Relaxed structures: PdNiGe2

Films of PdNiGe2 with (010) faces were cut to different thicknesses. Each has the bulk's composition, and bare surfaces. Indices refer to the conventional cell of the ordered crystal (Pmc21). The in-plane lattice was held at the bulk's, and all atoms relaxed.

PdNiGe2 (Pmc21), relaxed in PBEsol (VASP):
{"group": "Pmc2_1", "cell": {"a": 3.495, "b": 6.002, "c": 5.52}, "sites": [["Ge", "2a", 0, 0.3548, 0.1885], ["Ge", "2b", 0.5, 0.186, 0.8167], ["Ni", "2b", 0.5, 0.4437, 0.4923], ["Pd", "2a", 0, 0.0664, 0.5025]]}

The (010) surface of PdNiGe2 (Pmc21), 6.0 Å film, relaxed in PBEsol (VASP):
8
Lattice="5.5204 0 0 0 3.4943 0 0 0 18.2039" pbc="T T F"
Pd 2.894 0 6.735
Ge 4.529 1.747 7.201
Ge 0.956 0 8.193
Ni 2.662 1.747 8.753
Ni 5.423 1.747 9.451
Ge 3.716 0 10.01
Ge 1.768 1.747 11.003
Pd 0.134 0 11.469

The (010) surface of PdNiGe2 (Pmc21), 12.0 Å film, relaxed in PBEsol (VASP):
16
Lattice="5.5204 0 0 0 3.4943 0 0 0 24.2049" pbc="T T F"
Pd 2.925 0 6.747
Ge 4.571 1.747 7.187
Ge 0.977 0 8.186
Ni 2.695 1.747 8.76
Ni 5.442 1.747 9.459
Ge 3.779 0 9.965
Ge 1.712 1.747 10.968
Pd 5.501 0 11.726
Pd 2.74 0 12.479
Ge 4.472 1.747 13.237
Ge 1.019 0 14.24
Ni 2.682 1.747 14.746
Ni 5.455 1.747 15.445
Ge 3.737 0 16.019
Ge 1.811 1.747 17.018
Pd 0.165 0 17.458
